Relaxed structures: W4S7Se

In W4S7Se, one S atom in 14 (site 4 of 7) was replaced by P or Cl. All runs used one cell of 24 atoms, in which the atoms and the lattice relaxed.

P substituting for S (site 4 of 7) in W4S7Se (Cm), 1 in 14, relaxed in PBE+D3(BJ) (VASP):
24
Lattice="-1.146 3.18 5.3844 1.146 3.1801 -5.3844 -11.2179 -1.5901 -5.1925" pbc="T T T"
S -8.988 1.602 -8.478
W -7.845 1.594 -6.35
S -9.568 -0.001 -5.772
S -9.569 3.18 -5.787
S -3.575 1.6 -5.444
P -6.485 3.179 -5.127
W -2.253 3.18 -4.214
W -8.415 -0.001 -3.663
W -8.417 3.18 -3.669
S -10.134 1.578 -3.093
S -4.172 0 -2.757
S -4.173 3.181 -2.769
S -7.093 1.593 -2.441
S -7.093 4.766 -2.441
S -1.106 3.18 -2.105
W -2.83 1.592 -1.55
W -2.83 4.769 -1.55
W -8.991 1.584 -0.966
S -4.722 1.581 -0.06
S -7.663 3.18 0.246
Se -1.514 1.593 0.618
Se -1.513 4.768 0.618
W -3.409 3.18 1.166
S -2.257 3.181 3.275

Cl substituting for S (site 4 of 7) in W4S7Se (Cm), 1 in 14, relaxed in PBE+D3(BJ) (VASP):
24
Lattice="-1.1372 3.1646 5.359 1.1372 3.1668 -5.3602 -11.4209 -1.5818 -5.2302" pbc="T T T"
S -9.203 1.571 -8.481
W -8.039 1.567 -6.386
S -9.77 0.002 -5.833
S -9.745 3.166 -5.81
S -3.615 1.583 -5.441
Cl -6.549 3.156 -5.123
W -2.292 3.167 -4.21
W -8.61 0.003 -3.7
W -8.615 3.167 -3.682
S -10.342 1.599 -3.121
S -4.213 0.001 -2.761
S -4.211 3.167 -2.759
S -7.253 1.579 -2.479
S -7.254 4.755 -2.482
S -1.127 3.167 -2.11
W -2.852 1.583 -1.557
W -2.851 4.751 -1.557
W -9.18 1.599 -1.027
S -4.754 1.585 -0.081
S -7.821 3.164 0.209
Se -1.533 1.583 0.606
Se -1.532 4.75 0.604
W -3.428 3.166 1.152
S -2.261 3.166 3.251
